Tetragonal Hf9Fe8Ni3 from first principles

The starting structure is that of Hf9Ni11 (I4/m), with the Ni on one of its sites replaced by Fe.

VASP relaxed the atoms and the lattice in PBE, with PBE PAW potentials (Fe_pv, Ni_pv, Hf_pv), a 520 eV cutoff, Gaussian smearing of 0.1 eV and 5×5×5 k-points along the computed cell's own vectors. The spins are collinear and spin–orbit coupling is left out, so no moment has an orbital part. An atom's moment is the part within a sphere round it, so the atoms' moments needn't add up to the cell's. In a test, a search of spin orders like the one below ended with antiparallel spins for three in four known antiferromagnets, and with parallel ones for seven in eight ferromagnets.

Computing times, on virtual CPUs of a shared server
Method | k-points | Work | Runs | Total CPU time
PBE (VASP) | 5×5×5 | 1 cell of 20 atoms, relaxed | 5 | 12 h
A total includes any relaxation, mostly from another method's geometry, and further runs for band edges, spin states, other properties or references, whose cells and meshes can differ.

The PBE formation energy is against the pure elements, each relaxed by the same method, and has no fitted corrections. In a test on known compounds, such values lay typically 0.05 eV per atom from measured enthalpies, and over 0.18 in one case of ten. It doesn't show whether the crystal is stable against other compounds.

The crystal is tetragonal (I4/m). Its 20-atom cell in POSCAR format:
Hf9Fe8Ni3
1.0
-4.8746 4.8746 3.1699
4.8746 -4.8746 3.1699
4.8746 4.8746 -3.1699
Fe Ni Hf
8 3 9
Direct
0.6604 0.5614 0.6943
0.8671 0.9661 0.3057
0.9661 0.6604 0.099
0.5614 0.8671 0.901
0.3396 0.4386 0.3057
0.1329 0.0339 0.6943
0.0339 0.3396 0.901
0.4386 0.1329 0.099
0.5 0.5 0
0.25 0.75 0.5
0.75 0.25 0.5
0 0 0
0.6982 0.9039 0.6021
0.3018 0.0961 0.3979
0.0961 0.6982 0.7943
0.9039 0.3018 0.2057
0.7736 0.5939 0.3675
0.2264 0.4061 0.6325
0.4061 0.7736 0.1797
0.5939 0.2264 0.8203

Spin moments in μB, in the same order of atoms:
PBE: 0.37 0.37 0.37 0.37 0.37 0.37 0.37 0.37 0.28 0.10 0.10 −0.10 −0.09 −0.09 −0.09 −0.09 −0.08 −0.08 −0.08 −0.08

Property | Method and value
Net spin moment of the 20-atom cell | PBE gives 2.36 μB
Formation energy | PBE gives −0.271 eV/atom
Volume | PBE gives 15.06 Å³ per atom

In PBE the state given has parallel spins, and no gap or one of under 0.1 eV. Its spins started with sizes of 3 μB on Fe and 1.5 μB on Ni. The crystal was first relaxed from a start with parallel spins, and two other patterns of signs were then tried at that geometry. The first state is the one given. The nearest other had no atom with a moment of 0.1 μB or more, with a net moment of 0.00 μB for this cell, and lay 4 meV per atom of Fe above it. So small a difference leaves the true order open. The relaxation kept the symmetry of the atoms and their starting spins. Any distortions of under 0.02 Å were then averaged out.